Relaxed structures: Sn2BiNbO6

In Sn2BiNbO6, every Sn atom was replaced by Ca, Sr or Ba. Each began in the structure of Sn2BiNbO6, and the atoms and the lattice relaxed within its symmetry.

Ba2BiNbO6 (Pmm2), unstable to distortion according to a learned potential, relaxed in rVV10:
{"group": "Pmm2", "cell": {"a": 4.13, "b": 8.047, "c": 5.416}, "sites": [["Ba", "2g", 0, 0.2478, 0.8695], ["Bi", "1c", 0.5, 0, 0.4049], ["Nb", "1d", 0.5, 0.5, 0.3827], ["O", "1a", 0, 0, 0.5651], ["O", "1b", 0, 0.5, 0.4066], ["O", "1c", 0.5, 0, 0.9953], ["O", "1d", 0.5, 0.5, 0.0363], ["O", "2h", 0.5, 0.2894, 0.5449]]}
